Relaxed structures: BaSnO3

In BaSnO3, every Ba atom was replaced by Ca, Sr or Pb. Each began in the structure of BaSnO3, and the atoms and the lattice relaxed within its symmetry.

CaSnO3 (Pm-3m), unstable to distortion according to a learned potential, relaxed in LDA (Quantum ESPRESSO):
{"group": "Pm-3m", "cell": {"a": 3.984}, "sites": [["Ca", "1b", 0.5, 0.5, 0.5], ["O", "3d", 0, 0, 0.5], ["Sn", "1a", 0, 0, 0]]}

SrSnO3 (Pm-3m), unstable to distortion according to a learned potential, relaxed in LDA (Quantum ESPRESSO):
{"group": "Pm-3m", "cell": {"a": 4.022}, "sites": [["O", "3d", 0, 0, 0.5], ["Sn", "1a", 0, 0, 0], ["Sr", "1b", 0.5, 0.5, 0.5]]}

PbSnO3 (Pm-3m), unstable to distortion according to a learned potential, relaxed in LDA (Quantum ESPRESSO):
{"group": "Pm-3m", "cell": {"a": 4.037}, "sites": [["O", "3d", 0, 0, 0.5], ["Pb", "1b", 0.5, 0.5, 0.5], ["Sn", "1a", 0, 0, 0]]}

SrSnO3 (Pm-3m), held on the lattice of BaSnO3, relaxed in LDA (Quantum ESPRESSO):
{"group": "Pm-3m", "cell": {"a": 4.091}, "sites": [["O", "3d", 0, 0, 0.5], ["Sn", "1a", 0, 0, 0], ["Sr", "1b", 0.5, 0.5, 0.5]]}
